Relaxed structures: TaVCrC

Hydrostatic pressure was applied to TaVCrC. The atoms and the lattice relaxed at each pressure.

TaVCrC (P-3m1), at 3 GPa, relaxed in LDA (VASP):
{"group": "P-3m1", "cell": {"a": 2.929, "c": 12.513}, "sites": [["C", "1a", 0, 0, 0], ["C", "1b", 0, 0, 0.5], ["Cr", "2d", "1/3", "2/3", 0.2331], ["Ta", "2d", "1/3", "2/3", 0.6059], ["V", "2d", "1/3", "2/3", 0.9086]]}

TaVCrC (P-3m1), at 6 GPa, relaxed in LDA (VASP):
{"group": "P-3m1", "cell": {"a": 2.919, "c": 12.462}, "sites": [["C", "1a", 0, 0, 0], ["C", "1b", 0, 0, 0.5], ["Cr", "2d", "1/3", "2/3", 0.233], ["Ta", "2d", "1/3", "2/3", 0.6063], ["V", "2d", "1/3", "2/3", 0.9084]]}

TaVCrC (P-3m1), at 12 GPa, relaxed in LDA (VASP):
{"group": "P-3m1", "cell": {"a": 2.9, "c": 12.367}, "sites": [["C", "1a", 0, 0, 0], ["C", "1b", 0, 0, 0.5], ["Cr", "2d", "1/3", "2/3", 0.2328], ["Ta", "2d", "1/3", "2/3", 0.6069], ["V", "2d", "1/3", "2/3", 0.9081]]}
